Relaxed structures: MgCd2ZnO4

A uniaxial stress strained MgCd2ZnO4 along [001]. Positive strain is tensile. Indices refer to the conventional cell of the ordered crystal (Pm). The atoms and the rest of the lattice relaxed, so that the only stress is the imposed one.

MgCd2ZnO4 (Pm), +1% uniaxial strain along [001], relaxed in PBEsol (VASP):
{"group": "Pm", "cell": {"a": 5.234, "b": 3.4, "c": 6.192, "beta": 90.05}, "sites": [["Cd", "1a", 0.9826, 0, 0.6498], ["Cd", "1b", 0.4801, 0.5, 0.8513], ["Mg", "1a", 0.493, 0, 0.3275], ["O", "1a", 0.411, 0, 0.6367], ["O", "1a", 0.8735, 0, 0.3071], ["O", "1b", 0.3758, 0.5, 0.1931], ["O", "1b", 0.9093, 0.5, 0.8632], ["Zn", "1b", 0.996, 0.5, 0.1713]]}

MgCd2ZnO4 (Pm), +2% uniaxial strain along [001], relaxed in PBEsol (VASP):
{"group": "Pm", "cell": {"a": 5.179, "b": 3.397, "c": 6.253, "beta": 90.05}, "sites": [["Cd", "1a", 0.9786, 0, 0.6496], ["Cd", "1b", 0.4762, 0.5, 0.8516], ["Mg", "1a", 0.4915, 0, 0.3279], ["O", "1a", 0.4139, 0, 0.6358], ["O", "1a", 0.8762, 0, 0.3083], ["O", "1b", 0.3784, 0.5, 0.1918], ["O", "1b", 0.9122, 0.5, 0.8641], ["Zn", "1b", 0.9943, 0.5, 0.1708]]}

MgCd2ZnO4 (Pm), +3% uniaxial strain along [001], relaxed in PBEsol (VASP):
{"group": "Pm", "cell": {"a": 5.098, "b": 3.405, "c": 6.314, "beta": 90.06}, "sites": [["Cd", "1a", 0.9724, 0, 0.6496], ["Cd", "1b", 0.4703, 0.5, 0.8519], ["Mg", "1a", 0.4889, 0, 0.328], ["O", "1a", 0.4186, 0, 0.6352], ["O", "1a", 0.8801, 0, 0.3092], ["O", "1b", 0.3823, 0.5, 0.1909], ["O", "1b", 0.9171, 0.5, 0.8647], ["Zn", "1b", 0.9915, 0.5, 0.1705]]}

MgCd2ZnO4 (Pm), +3% uniaxial strain along [001], other dimensions held, relaxed in PBEsol (VASP):
{"group": "Pm", "cell": {"a": 5.275, "b": 3.408, "c": 6.314, "beta": 90.04}, "sites": [["Cd", "1a", 0.9827, 0, 0.6506], ["Cd", "1b", 0.4801, 0.5, 0.8508], ["Mg", "1a", 0.493, 0, 0.3282], ["O", "1a", 0.4102, 0, 0.6355], ["O", "1a", 0.8745, 0, 0.3102], ["O", "1b", 0.376, 0.5, 0.1899], ["O", "1b", 0.9085, 0.5, 0.8647], ["Zn", "1b", 0.9962, 0.5, 0.1702]]}
